Relaxed structures: TiO2

In TiO2, every Ti atom was replaced by Zr, Sn or Hf. Each began in the structure of TiO2, and the atoms and the lattice relaxed within its symmetry.

TiO2 (Pbca), relaxed in PBE (VASP):
{"group": "Pbca", "cell": {"a": 5.177, "b": 9.264, "c": 5.506}, "sites": [["O", "8c", 0.0357, 0.7298, 0.8917], ["O", "8c", 0.1832, 0.5103, 0.6484], ["Ti", "8c", 0.1382, 0.129, 0.9071]]}

ZrO2 (Pbca), relaxed in PBE (VASP):
{"group": "Pbca", "cell": {"a": 5.597, "b": 10.012, "c": 5.82}, "sites": [["O", "8c", 0.0241, 0.7307, 0.8795], ["O", "8c", 0.1709, 0.5145, 0.6536], ["Zr", "8c", 0.1472, 0.1297, 0.9047]]}

SnO2 (Pbca), relaxed in PBE (VASP):
{"group": "Pbca", "cell": {"a": 5.565, "b": 9.766, "c": 5.826}, "sites": [["O", "8c", 0.0314, 0.734, 0.8798], ["O", "8c", 0.1695, 0.5132, 0.6566], ["Sn", "8c", 0.1408, 0.1299, 0.8961]]}

HfO2 (Pbca), relaxed in PBE (VASP):
{"group": "Pbca", "cell": {"a": 5.553, "b": 9.875, "c": 5.773}, "sites": [["Hf", "8c", 0.1447, 0.1296, 0.9008], ["O", "8c", 0.0254, 0.7304, 0.8821], ["O", "8c", 0.1723, 0.5141, 0.6528]]}

ZrO2 (Pbca), held on the lattice of TiO2, relaxed in PBE (VASP):
{"group": "Pbca", "cell": {"a": 5.177, "b": 9.264, "c": 5.506}, "sites": [["O", "8c", 0.0432, 0.7139, 0.2481], ["O", "8c", 0.2114, 0.5516, 0.6199], ["Zr", "8c", 0.1974, 0.1418, 0.9596]]}
